Relaxed structures: Ti2Cr

A uniaxial stress strained Ti2Cr along [010]. Positive strain is tensile. The atoms and the rest of the lattice relaxed, so that the only stress is the imposed one.

Ti2Cr (Cmcm), relaxed in HISS:
{"group": "Cmcm", "cell": {"a": 2.986, "b": 12.972, "c": 4.679}, "sites": [["Cr", "4c", 0, 0.4237, 0.75], ["Ti", "4c", 0, 0.073, 0.75], ["Ti", "4c", 0, 0.2237, 0.25]]}

Ti2Cr (Cmcm), -2.4% uniaxial strain along [010], relaxed in r2SCAN:
{"group": "Cmcm", "cell": {"a": 3.092, "b": 12.516, "c": 4.631}, "sites": [["Cr", "4c", 0, 0.4217, 0.75], ["Ti", "4c", 0, 0.073, 0.75], ["Ti", "4c", 0, 0.2274, 0.25]]}

Ti2Cr (Cmcm), -2.4% uniaxial strain along [010], relaxed in PBEsol:
{"group": "Cmcm", "cell": {"a": 3.063, "b": 12.359, "c": 4.585}, "sites": [["Cr", "4c", 0, 0.4209, 0.75], ["Ti", "4c", 0, 0.0736, 0.75], ["Ti", "4c", 0, 0.229, 0.25]]}

Ti2Cr (Cmcm), -1.2% uniaxial strain along [010], relaxed in r2SCAN:
{"group": "Cmcm", "cell": {"a": 3.079, "b": 12.67, "c": 4.613}, "sites": [["Cr", "4c", 0, 0.4224, 0.75], ["Ti", "4c", 0, 0.0732, 0.75], ["Ti", "4c", 0, 0.2266, 0.25]]}

Ti2Cr (Cmcm), -1.2% uniaxial strain along [010], relaxed in PBEsol:
{"group": "Cmcm", "cell": {"a": 3.052, "b": 12.511, "c": 4.564}, "sites": [["Cr", "4c", 0, 0.4217, 0.75], ["Ti", "4c", 0, 0.0737, 0.75], ["Ti", "4c", 0, 0.2281, 0.25]]}

Ti2Cr (Cmcm), +1.2% uniaxial strain along [010], relaxed in r2SCAN:
{"group": "Cmcm", "cell": {"a": 3.059, "b": 12.978, "c": 4.571}, "sites": [["Cr", "4c", 0, 0.4235, 0.75], ["Ti", "4c", 0, 0.0736, 0.75], ["Ti", "4c", 0, 0.2253, 0.25]]}

Ti2Cr (Cmcm), +1.2% uniaxial strain along [010], relaxed in PBEsol:
{"group": "Cmcm", "cell": {"a": 3.033, "b": 12.815, "c": 4.515}, "sites": [["Cr", "4c", 0, 0.4227, 0.75], ["Ti", "4c", 0, 0.0741, 0.75], ["Ti", "4c", 0, 0.2268, 0.25]]}

Ti2Cr (Cmcm), +2.4% uniaxial strain along [010], relaxed in r2SCAN:
{"group": "Cmcm", "cell": {"a": 3.052, "b": 13.132, "c": 4.545}, "sites": [["Cr", "4c", 0, 0.4239, 0.75], ["Ti", "4c", 0, 0.0739, 0.75], ["Ti", "4c", 0, 0.2248, 0.25]]}

Ti2Cr (Cmcm), +2.4% uniaxial strain along [010], relaxed in PBEsol:
{"group": "Cmcm", "cell": {"a": 3.024, "b": 12.967, "c": 4.487}, "sites": [["Cr", "4c", 0, 0.4231, 0.75], ["Ti", "4c", 0, 0.0745, 0.75], ["Ti", "4c", 0, 0.2265, 0.25]]}

Ti2Cr (Cmcm), +2.4% uniaxial strain along [010], relaxed in HISS:
{"group": "Cmcm", "cell": {"a": 2.967, "b": 13.281, "c": 4.663}, "sites": [["Cr", "4c", 0, 0.4239, 0.75], ["Ti", "4c", 0, 0.0727, 0.75], ["Ti", "4c", 0, 0.223, 0.25]]}

Ti2Cr (Cmcm), +2.4% uniaxial strain along [010], relaxed in HSE06:
{"group": "Cmcm", "cell": {"a": 3.007, "b": 13.193, "c": 4.612}, "sites": [["Cr", "4c", 0, 0.4239, 0.75], ["Ti", "4c", 0, 0.0717, 0.75], ["Ti", "4c", 0, 0.2218, 0.25]]}

Ti2Cr (Cmcm), +2.4% uniaxial strain along [010], other dimensions held, relaxed in r2SCAN:
{"group": "Cmcm", "cell": {"a": 3.068, "b": 13.132, "c": 4.593}, "sites": [["Cr", "4c", 0, 0.4241, 0.75], ["Ti", "4c", 0, 0.0734, 0.75], ["Ti", "4c", 0, 0.2243, 0.25]]}

Ti2Cr (Cmcm), +2.4% uniaxial strain along [010], other dimensions held, relaxed in PBEsol:
{"group": "Cmcm", "cell": {"a": 3.042, "b": 12.967, "c": 4.541}, "sites": [["Cr", "4c", 0, 0.4234, 0.75], ["Ti", "4c", 0, 0.074, 0.75], ["Ti", "4c", 0, 0.2258, 0.25]]}
